Crystal record: Pb10TeSSe8 (P-1)

Pb10TeSSe8 was built from Pb5SSe4 (C2/m; itself made from PbSe by substitution) by replacing 50% of the S by Te in an ordered pattern.

How was it computed?
VASP relaxed the cell in HSE06, with PBE PAW potentials (S, Se, Te_GW, Pb_d), a 450 eV cutoff, Gaussian smearing of 0.02 eV, 25% exact exchange screened at 0.2 1/Å, and energies, forces and stresses corrected to twice the k-points along each axis by r2SCAN's change. A copy was also relaxed with r2SCAN (VASP).

Computing times, on virtual CPUs of a shared Intel Xeon server
Method | k-points | One run
HSE06 (VASP) | 2×2×2 | 15 min on 16 CPUs
r2SCAN (VASP) | 3×3×3 | 6.2 min on 8 CPUs
LAK (VASP) | 3×3×3 | 11 min on 1 CPU
MS0 (VASP) | 3×3×3 | 5.1 min on 6 CPUs
SCAN0 (VASP) | 2×2×2 | 14 min on 16 CPUs
One run is the wall time to compute the 20-atom cell from scratch, at fixed geometry with those k-points, plus any analysis of its bands, orbitals and charges, which differs between methods. Semilocal runs correct the energies, forces and stresses of HSE06 (VASP) for a coarse k-mesh, and a single run's time leaves them out.

Spin-orbit coupling is left out of the properties listed below, though the crystal holds Pb and Te. The formation energy's elemental references include the S8 molecule. The HSE06 k-mesh is coarse, which can put its gap about 0.1 eV off.

Where are the atoms?
Triclinic, P-1 (No. 2), with a = 7.576 Å, b = 8.747 Å, c = 9.781 Å, α = 103.0°, β = 97.4°, γ = 106.8°
Te 1f (1/2, 0, 1/2)
S 1h (1/2, 1/2, 1/2)
Se 2i (0.095, 0.199, 0.700), 2i (0.889, 0.297, 0.298), 2i (0.299, 0.598, 0.096), 2i (0.299, 0.102, 0.106)
Pb 2i (0.194, 0.159, 0.400), 2i (0.199, 0.637, 0.397), 2i (0.398, 0.054, 0.810), 2i (0.597, 0.452, 0.207), 2i (0.002, 0.750, 0.004)

What is known of its stability?
At 0 K, the machine-learned potential PET-OMAD-S finds no imaginary vibration in a supercell of 80 atoms. Its HSE06 energy of mixing from Pb5SSe4 and Pb5TeSe4 in the C2/m structure is +4 meV/atom.

What does the calculation predict?
Band gap (eV): HSE06 gives 0.83, r2SCAN gives 0.69
Formation energy (eV/atom): HSE06 gives −0.584, r2SCAN gives −0.656
Volume per atom (Å³): HSE06 gives 29.58, r2SCAN gives 29.71

In HSE06 the gap is nearly direct in this ordered cell; the valence edge is mainly Se p and Pb s; the conduction edge is mainly Pb p. SCAN0 typically makes a semiconductor's gap 0.7 eV too wide. The hybrid SCAN0 in the program VASP disagrees on the band gap, giving 1.57 eV. PBEsol in the program VASP disagrees on the band gap, giving 0.19 eV.